Relaxed structures: Sn

Films of Sn with (110) faces were cut to different thicknesses. Hydrogen caps every broken bond. The in-plane lattice was held at the bulk's, and all atoms relaxed.

The (110) surface of Sn (Fd-3m), 4.6 Å film, hydrogen-capped, relaxed in PBEsol (VASP):
8
Lattice="4.6224 0 0 0 6.5371 0 0 0 18.1703" pbc="T T F"
H 0 2.605 6.563
H 2.311 5.567 6.563
Sn 2.311 0.027 7.976
Sn 0 1.607 7.976
Sn 0 3.296 10.195
Sn 2.311 4.876 10.195
H 0 2.298 11.607
H 2.311 5.873 11.607

The (110) surface of Sn (Fd-3m), 6.9 Å film, hydrogen-capped, relaxed in PBEsol (VASP):
10
Lattice="4.6224 0 0 0 6.5371 0 0 0 20.4828" pbc="T T F"
H 0 2.61 6.57
H 2.311 5.562 6.57
Sn 2.311 0.023 7.985
Sn 0 1.611 7.985
Sn 0 3.275 10.241
Sn 2.311 4.897 10.241
Sn 2.311 0.023 12.498
Sn 0 1.611 12.498
H 0 2.61 13.913
H 2.311 5.562 13.913

The (110) surface of Sn (Fd-3m), 9.3 Å film, hydrogen-capped, relaxed in PBEsol (VASP):
12
Lattice="4.6224 0 0 0 6.5371 0 0 0 22.7954" pbc="T T F"
H 0 2.609 6.574
H 2.311 5.562 6.574
Sn 2.311 0.023 7.99
Sn 0 1.611 7.99
Sn 0 3.272 10.253
Sn 2.311 4.899 10.253
Sn 2.311 0.004 12.542
Sn 0 1.631 12.542
Sn 0 3.292 14.806
Sn 2.311 4.88 14.806
H 0 2.294 16.222
H 2.311 5.878 16.222

The (110) surface of Sn (Fd-3m), 11.6 Å film, hydrogen-capped, relaxed in PBEsol (VASP):
14
Lattice="4.6224 0 0 0 6.5371 0 0 0 25.1079" pbc="T T F"
H 0 2.611 6.574
H 2.311 5.56 6.574
Sn 2.311 0.023 7.99
Sn 0 1.612 7.99
Sn 0 3.272 10.257
Sn 2.311 4.9 10.257
Sn 2.311 0.001 12.554
Sn 0 1.633 12.554
Sn 0 3.272 14.851
Sn 2.311 4.9 14.851
Sn 2.311 0.023 17.118
Sn 0 1.612 17.118
H 0 2.611 18.534
H 2.311 5.56 18.534
